Li2NbVS4 (P-6m2)

This crystal was modelled from Li2NbVSe4 (P-6m2) by replacing Se by S.

VASP relaxed the cell in PBEsol, with PBE PAW potentials (Li_sv, S, V_sv, Nb_sv), a 520 eV cutoff, Gaussian smearing of 0.02 eV. That geometry also served for the hybrid HSE06 (VASP). A copy was also relaxed with the machine-learned potential PET-OMat-S and r2SCAN (GPAW).

Computing times, on virtual CPUs of a shared Intel Xeon server
Method | k-points | One run
PBEsol (VASP) | 8×8×2 | not given
r2SCAN (GPAW) | 8×8×2 | 2.4 min on 2 CPUs
r2SCAN-L (VASP) | 8×8×2 | not given
r2SCAN0 (VASP) | 5×5×1 | not given
HSE06 (VASP) | 6×6×2 | not given
RPA@r2SCAN (VASP) | n/a | not given
PET-OMat-S | n/a | under 1 s on 1 CPU
One run is the wall time to compute the 8-atom cell from scratch, at fixed geometry with those k-points, plus any analysis of its bands, orbitals and charges, which differs between methods. Semilocal runs correct the energies, forces and stresses of HSE06 (VASP) for a coarse k-mesh, and a single run's time leaves them out. The RPA's time for a cell covers about twenty starts of its program, on the primitive cell and several k-meshes, which count as one run.

The formation energy's elemental references include the S8 molecule. The HSE06 k-mesh is coarse, which can put its gap about 0.1 eV off.

data_Li2NbVS4
_symmetry_space_group_name_H-M 'P-6m2'
_symmetry_Int_Tables_number 187
_cell_length_a 3.268
_cell_length_b 3.268
_cell_length_c 12.693
_cell_angle_alpha 90
_cell_angle_beta 90
_cell_angle_gamma 120
loop_
_atom_site_label
_atom_site_fract_x
_atom_site_fract_y
_atom_site_fract_z
Li1 0 0 0.2546
V1 0 0 0.5
S1 0.3333 0.6667 0.1248
S2 0.6667 0.3333 0.3866
Nb1 0 0 0

Property | PBEsol | HSE06 | PET-OMat-S | r2SCAN
Band gap (eV) | 0.32 | 0.58 | n/a | 0.27
Formation energy (eV/atom) | −1.335 | n/a | −1.236 | −1.424
Volume per atom (Å³) | 14.67 | n/a | 15.21 | 15.27
Bulk modulus (GPa) | 88 | n/a | 85 | 85
Harmonic-mean electron mass (m_e) | 0.882 | 0.552 | n/a | n/a
Harmonic-mean hole mass (m_e) | 0.83 | 0.77 | n/a | n/a

In PBEsol the gap is indirect; the valence edge is mainly V d and Nb d; the conduction edge is mainly V d. r2SCAN0 typically makes a semiconductor's gap 0.7 eV too wide. The hybrid r2SCAN0 in the program VASP disagrees on the band gap, giving 1.32 eV.

At 0 K, PBEsol finds no imaginary vibration at the zone centre. The RPA's numerical error is about 5 meV per atom in a crystal with a clear gap and 15 in one without, or at times three times that, so it doesn't resolve smaller differences. In RPA@r2SCAN (VASP), at the PBEsol geometry and so with some strain energy, this crystal's formation energy from the elements is −1.469 eV/atom.